Computed properties of V2Cr3Ru (R-3m)

This crystal was built from Ta2Cr3Fe (R-3m) by replacing Fe by Ru, then replacing Ta by V.

How was it computed?
r2SCAN: meta-GGA DFT (VASP), gave the structure
PBEsol: plane-wave DFT (GPAW), relaxed for itself
MACE-MPA-0: machine-learned potential, relaxed for itself
MS0: meta-GGA DFT (VASP), relaxed for itself

Computing times, on virtual CPUs of a shared Intel Xeon server
Method | k-points | One run
r2SCAN (VASP) | 10×10×10 | not given
r2SCAN (GPAW) | 10×10×10 | 10 min on 8 CPUs
PBEsol (GPAW) | 10×10×10 | 3 min on 8 CPUs
r2SCAN+SOC (VASP) | 10×10×10 | not given
MS0 (VASP) | 10×10×10 | not given
RPA@PBEsol (VASP) | n/a | not given
MACE-MPA-0 | n/a | under 1 s on 1 CPU
PBEsol+DMFT (w2dynamics) | 12×12×12 | not given
One run is the wall time to compute the 6-atom cell from scratch, at fixed geometry with those k-points, plus any analysis of its bands, orbitals and charges, which differs between methods. The RPA's time for a cell covers about twenty starts of its program, on the primitive cell and several k-meshes, which count as one run. DMFT's k-points and times are for primitive cells, which can have fewer atoms, and one run covers its bands and all the iterations of its loop.

r2SCAN tends to overstate a metal's moments. MS0 is the first meta-GGA “made simple”. The density of states is a broadened average over interpolated bands, and can be 20% or more from the value at the Fermi level itself. The spins were started parallel, and another order may lie lower.

Where are the atoms?
data_V2Cr3Ru
_symmetry_space_group_name_H-M 'R-3m'
_symmetry_Int_Tables_number 166
_cell_length_a 4.674
_cell_length_b 4.674
_cell_length_c 12.24
_cell_angle_alpha 90
_cell_angle_beta 90
_cell_angle_gamma 120
loop_
_atom_site_label
_atom_site_fract_x
_atom_site_fract_y
_atom_site_fract_z
Cr1 0 0.5 0.5
Ru1 0 0 0
V1 0 0 0.3761

What does the calculation predict?
Formation energy (eV/atom): r2SCAN gives 0.186, PBEsol gives 0.068, MACE-MPA-0 gives 0.048, MS0 gives 0.161
Spin moment per atom (μB): r2SCAN gives 0.27, PBEsol gives 0.08, MS0 gives 0.24
Volume per atom (Å³): r2SCAN gives 12.87, PBEsol gives 12.68, MACE-MPA-0 gives 12.94, MS0 gives 12.77
Bulk modulus (GPa): MACE-MPA-0 gives 189
Density of states at E_F (states/eV per atom): r2SCAN gives 1.11, PBEsol gives 1.59, MS0 gives 0.99

It has no band gap in r2SCAN, and the states at the Fermi level are mainly Cr d and V d. Dynamical mean-field theory (PBEsol+DMFT in w2dynamics; U = 4.5 eV and J = 0.7 eV on Cr d; U = 4.7 eV and J = 0.62 eV on Ru d; U = 4.9 eV and J = 0.64 eV on V d) describes the paramagnet at 600 K. Such results depend on U and J. The paramagnet is a Fermi liquid. It has a mass enhancement of 1.4 and no large unscreened d moment.

What is known of its stability?
At 0 K, MACE-MPA-0 finds no imaginary vibration in a supercell of 48 atoms. In r2SCAN it is unstable against its elements. The RPA's numerical error is about 5 meV per atom in a crystal with a clear gap and 15 in one without, or at times three times that, so it doesn't resolve smaller differences. Its formation energies count from magnetic elements whose own energies can be 0.1 to 0.2 eV per atom off. In RPA@PBEsol (VASP), at the r2SCAN geometry and so with some strain energy, this crystal's formation energy from the elements is 0.070 eV/atom.